Relaxed structures: SrYZn2Ga2

In SrYZn2Ga2, one Sr atom in 4 was replaced by La or Ta. All runs used one cell of 24 atoms, in which the atoms and the lattice relaxed.

SrYZn2Ga2 (C2/m), relaxed in r2SCAN:
{"group": "C2/m", "cell": {"a": 7.723, "b": 4.459, "c": 7.795, "beta": 90.01}, "sites": [["Ga", "4i", 0.1667, 0.5, 0.706], ["Sr", "2a", 0, 0, 0], ["Y", "2c", 0, 0, 0.5], ["Zn", "4i", 0.1666, 0.5, 0.2985]]}

SrYZn2Ga2 (C2/m), relaxed in PBEsol:
{"group": "C2/m", "cell": {"a": 7.683, "b": 4.436, "c": 7.643, "beta": 90.01}, "sites": [["Ga", "4i", 0.1667, 0.5, 0.7046], ["Sr", "2a", 0, 0, 0], ["Y", "2c", 0, 0, 0.5], ["Zn", "4i", 0.1666, 0.5, 0.2987]]}

SrYZn2Ga2 (started in C2/m), relaxed in r2SCAN+SOC:
{"group": "P-3m1", "cell": {"a": 4.46, "c": 7.788}, "sites": [["Ga", "2d", "1/3", "2/3", 0.7056], ["Sr", "1a", 0, 0, 0], ["Y", "1b", 0, 0, 0.5], ["Zn", "2d", "1/3", "2/3", 0.2989]]}

SrYZn2Ga2 (C2/m), relaxed in HSE12s:
{"group": "C2/m", "cell": {"a": 7.824, "b": 4.517, "c": 7.827, "beta": 90.01}, "sites": [["Ga", "4i", 0.1667, 0.5, 0.7038], ["Sr", "2a", 0, 0, 0], ["Y", "2c", 0, 0, 0.5], ["Zn", "4i", 0.1666, 0.5, 0.299]]}

SrYZn2Ga2 (C2/m), relaxed in HSE06:
{"group": "C2/m", "cell": {"a": 7.801, "b": 4.503, "c": 7.809, "beta": 90.01}, "sites": [["Ga", "4i", 0.1667, 0.5, 0.7035], ["Sr", "2a", 0, 0, 0], ["Y", "2c", 0, 0, 0.5], ["Zn", "4i", 0.1666, 0.5, 0.2994]]}

La substituting for Sr in SrYZn2Ga2 (C2/m), 1 in 4, relaxed in r2SCAN:
{"group": "C2/m", "cell": {"a": 15.393, "b": 8.885, "c": 10.932, "beta": 134.68}, "sites": [["Ga", "4i", 0.016, 0.5, 0.6987], ["Ga", "4i", 0.0241, 0, 0.7181], ["Ga", "8j", 0.2239, 0.2475, 0.2828], ["La", "2a", 0, 0, 0], ["Sr", "2b", 0, 0.5, 0], ["Sr", "4e", 0.25, 0.25, 0], ["Y", "4h", 0, 0.2469, 0.5], ["Y", "4i", 0.249, 0.5, 0.4958], ["Zn", "4i", 0.1845, 0.5, 0.7014], ["Zn", "4i", 0.1845, 0, 0.7021], ["Zn", "8j", 0.0629, 0.2495, 0.2918]]}

La substituting for Sr in SrYZn2Ga2 (C2/m), 1 in 4, relaxed in PBEsol:
{"group": "C2/m", "cell": {"a": 15.169, "b": 8.848, "c": 10.779, "beta": 134.66}, "sites": [["Ga", "4i", 0.0164, 0.5, 0.3333], ["Ga", "4i", 0.0228, 0, 0.3303], ["Ga", "8j", 0.2251, 0.2476, 0.1652], ["La", "2a", 0, 0, 0], ["Sr", "2b", 0, 0.5, 0], ["Sr", "4f", 0.25, 0.25, 0.5], ["Y", "4h", 0, 0.2481, 0.5], ["Y", "4i", 0.2488, 0.5, 0.0013], ["Zn", "4i", 0.1836, 0, 0.6669], ["Zn", "4i", 0.1859, 0.5, 0.6676], ["Zn", "8j", 0.0632, 0.2493, 0.8341]]}

La substituting for Sr in SrYZn2Ga2 (C2/m), 1 in 4, relaxed in r2SCAN+SOC:
{"group": "C2/m", "cell": {"a": 15.394, "b": 8.885, "c": 10.931, "beta": 134.69}, "sites": [["Ga", "4i", 0.016, 0.5, 0.6987], ["Ga", "4i", 0.0238, 0, 0.7176], ["Ga", "8j", 0.224, 0.2475, 0.2829], ["La", "2a", 0, 0, 0], ["Sr", "2b", 0, 0.5, 0], ["Sr", "4e", 0.25, 0.25, 0], ["Y", "4h", 0, 0.247, 0.5], ["Y", "4i", 0.2489, 0.5, 0.4958], ["Zn", "4i", 0.1844, 0.5, 0.7013], ["Zn", "4i", 0.1846, 0, 0.7022], ["Zn", "8j", 0.0629, 0.2494, 0.2918]]}

La substituting for Sr in SrYZn2Ga2 (C2/m), 1 in 4, relaxed in HSE12s:
{"group": "C2/m", "cell": {"a": 15.542, "b": 9.007, "c": 11.005, "beta": 134.85}, "sites": [["Ga", "4i", 0.015, 0.5, 0.3333], ["Ga", "4i", 0.0229, 0, 0.3299], ["Ga", "8j", 0.225, 0.2474, 0.1649], ["La", "2a", 0, 0, 0], ["Sr", "2b", 0, 0.5, 0], ["Sr", "4f", 0.25, 0.25, 0.5], ["Y", "4h", 0, 0.2476, 0.5], ["Y", "4i", 0.2488, 0.5, 0.0017], ["Zn", "4i", 0.1835, 0, 0.6669], ["Zn", "4i", 0.1853, 0.5, 0.6674], ["Zn", "8j", 0.0631, 0.2494, 0.834]]}

La substituting for Sr in SrYZn2Ga2 (C2/m), 1 in 4, relaxed in HSE06:
{"group": "C2/m", "cell": {"a": 15.515, "b": 8.977, "c": 10.977, "beta": 134.89}, "sites": [["Ga", "4i", 0.0147, 0.5, 0.3333], ["Ga", "4i", 0.0229, 0, 0.3298], ["Ga", "8j", 0.2248, 0.2472, 0.1648], ["La", "2a", 0, 0, 0], ["Sr", "2b", 0, 0.5, 0], ["Sr", "4f", 0.25, 0.25, 0.5], ["Y", "4h", 0, 0.2475, 0.5], ["Y", "4i", 0.2485, 0.5, 0.0018], ["Zn", "4i", 0.1832, 0, 0.6669], ["Zn", "4i", 0.1849, 0.5, 0.6676], ["Zn", "8j", 0.0632, 0.2493, 0.8341]]}

Ta substituting for Sr in SrYZn2Ga2 (C2/m), 1 in 4, relaxed in r2SCAN:
{"group": "C2/m", "cell": {"a": 14.564, "b": 8.724, "c": 10.647, "beta": 133.03}, "sites": [["Ga", "4i", 0.0124, 0.5, 0.3229], ["Ga", "4i", 0.0209, 0, 0.3306], ["Ga", "8j", 0.1929, 0.2326, 0.1606], ["Sr", "2b", 0, 0.5, 0], ["Sr", "4f", 0.25, 0.25, 0.5], ["Ta", "2a", 0, 0, 0], ["Y", "4h", 0, 0.2478, 0.5], ["Y", "4i", 0.2481, 0, 0.9996], ["Zn", "4i", 0.1821, 0.5, 0.6653], ["Zn", "4i", 0.1939, 0, 0.6778], ["Zn", "8j", 0.0322, 0.2379, 0.8359]]}

Ta substituting for Sr in SrYZn2Ga2 (C2/m), 1 in 4, relaxed in PBEsol:
{"group": "C2/m", "cell": {"a": 14.261, "b": 8.684, "c": 10.517, "beta": 132.64}, "sites": [["Ga", "4i", 0.0129, 0.5, 0.3235], ["Ga", "4i", 0.022, 0, 0.3305], ["Ga", "8j", 0.1933, 0.234, 0.1611], ["Sr", "2b", 0, 0.5, 0], ["Sr", "4f", 0.25, 0.25, 0.5], ["Ta", "2a", 0, 0, 0], ["Y", "4h", 0, 0.2476, 0.5], ["Y", "4i", 0.2473, 0, 0.999], ["Zn", "4i", 0.1837, 0.5, 0.6654], ["Zn", "4i", 0.1935, 0, 0.6771], ["Zn", "8j", 0.0327, 0.2392, 0.8361]]}

Ta substituting for Sr in SrYZn2Ga2 (C2/m), 1 in 4, relaxed in r2SCAN+SOC:
{"group": "C2/m", "cell": {"a": 14.568, "b": 8.721, "c": 10.648, "beta": 133.05}, "sites": [["Ga", "4i", 0.0125, 0.5, 0.323], ["Ga", "4i", 0.0208, 0, 0.3307], ["Ga", "8j", 0.193, 0.2326, 0.1606], ["Sr", "2b", 0, 0.5, 0], ["Sr", "4f", 0.25, 0.25, 0.5], ["Ta", "2a", 0, 0, 0], ["Y", "4h", 0, 0.2478, 0.5], ["Y", "4i", 0.2481, 0, 0.9996], ["Zn", "4i", 0.182, 0.5, 0.6652], ["Zn", "4i", 0.1941, 0, 0.6778], ["Zn", "8j", 0.0323, 0.2379, 0.8359]]}

Ta substituting for Sr in SrYZn2Ga2 (C2/m), 1 in 4, relaxed in HSE12s:
{"group": "C2/m", "cell": {"a": 14.505, "b": 8.842, "c": 10.71, "beta": 132.61}, "sites": [["Ga", "4i", 0.1895, 0, 0.677], ["Ga", "4i", 0.1897, 0.5, 0.6689], ["Ga", "8j", 0.0312, 0.2321, 0.8397], ["Sr", "2b", 0, 0.5, 0], ["Sr", "4f", 0.25, 0.25, 0.5], ["Ta", "2a", 0, 0, 0], ["Y", "4h", 0, 0.2518, 0.5], ["Y", "4i", 0.2469, 0, 0.9998], ["Zn", "4i", 0.0161, 0.5, 0.3215], ["Zn", "4i", 0.0188, 0, 0.3355], ["Zn", "8j", 0.1965, 0.2385, 0.1647]]}

Ta substituting for Sr in SrYZn2Ga2 (C2/m), 1 in 4, relaxed in HSE06:
{"group": "C2/m", "cell": {"a": 14.485, "b": 8.815, "c": 10.684, "beta": 132.64}, "sites": [["Ga", "4i", 0.0121, 0.5, 0.3227], ["Ga", "4i", 0.0205, 0, 0.3311], ["Ga", "8j", 0.1916, 0.2322, 0.1605], ["Sr", "2b", 0, 0.5, 0], ["Sr", "4f", 0.25, 0.25, 0.5], ["Ta", "2a", 0, 0, 0], ["Y", "4h", 0, 0.2483, 0.5], ["Y", "4i", 0.2475, 0, 0.0003], ["Zn", "4i", 0.1829, 0.5, 0.6646], ["Zn", "4i", 0.1941, 0, 0.6785], ["Zn", "8j", 0.0315, 0.2382, 0.8354]]}
